Relaxed structures: Ag3PS4

In Ag3PS4, a fraction x of the P atoms was replaced by As. Every composition used one cell of 16 atoms with 2 of these sites, and the atoms and the lattice relaxed.

Ag6AsPS8 (Pm), relaxed in HSE06:
{"group": "Pm", "cell": {"a": 6.629, "b": 7.839, "c": 6.935, "beta": 90.09}, "sites": [["Ag", "1a", 0.0183, 0, 0.1429], ["Ag", "1b", 0.5162, 0.5, 0.8612], ["Ag", "2c", 0.0403, 0.2669, 0.6849], ["Ag", "2c", 0.5428, 0.245, 0.3122], ["As", "1a", 0.5256, 0, 0.8156], ["P", "1b", 0.0216, 0.5, 0.1851], ["S", "1a", 0.4069, 0, 0.1087], ["S", "1a", 0.8537, 0, 0.8093], ["S", "1b", 0.3303, 0.5, 0.1864], ["S", "1b", 0.9049, 0.5, 0.9103], ["S", "2c", 0.42, 0.229, 0.6655], ["S", "2c", 0.9225, 0.2844, 0.3277]]}

Ag6AsPS8 (Pm), relaxed in r2SCAN:
{"group": "Pm", "cell": {"a": 6.58, "b": 7.73, "c": 6.933, "beta": 90.06}, "sites": [["Ag", "1a", 0.004, 0, 0.1491], ["Ag", "1b", 0.5049, 0.5, 0.8575], ["Ag", "2c", 0.0461, 0.2755, 0.6922], ["Ag", "2c", 0.548, 0.2361, 0.3044], ["As", "1a", 0.5276, 0, 0.8109], ["P", "1b", 0.0231, 0.5, 0.1894], ["S", "1a", 0.3961, 0, 0.1014], ["S", "1a", 0.8596, 0, 0.8083], ["S", "1b", 0.3344, 0.5, 0.1877], ["S", "1b", 0.8963, 0.5, 0.9174], ["S", "2c", 0.4228, 0.2322, 0.6561], ["S", "2c", 0.9246, 0.2818, 0.3365]]}

Ag6AsPS8 (Pm), relaxed in r2SCAN+D4:
{"group": "Pm", "cell": {"a": 6.426, "b": 7.634, "c": 6.995, "beta": 90.04}, "sites": [["Ag", "1a", 0.9671, 0, 0.164], ["Ag", "1b", 0.471, 0.5, 0.8464], ["Ag", "2c", 0.0534, 0.2915, 0.7066], ["Ag", "2c", 0.5557, 0.215, 0.289], ["As", "1a", 0.5331, 0, 0.8006], ["P", "1b", 0.0285, 0.5, 0.1984], ["S", "1a", 0.3776, 0, 0.0794], ["S", "1a", 0.8723, 0, 0.8116], ["S", "1b", 0.3467, 0.5, 0.1886], ["S", "1b", 0.8831, 0.5, 0.9362], ["S", "2c", 0.4327, 0.232, 0.6404], ["S", "2c", 0.9328, 0.2823, 0.3514]]}
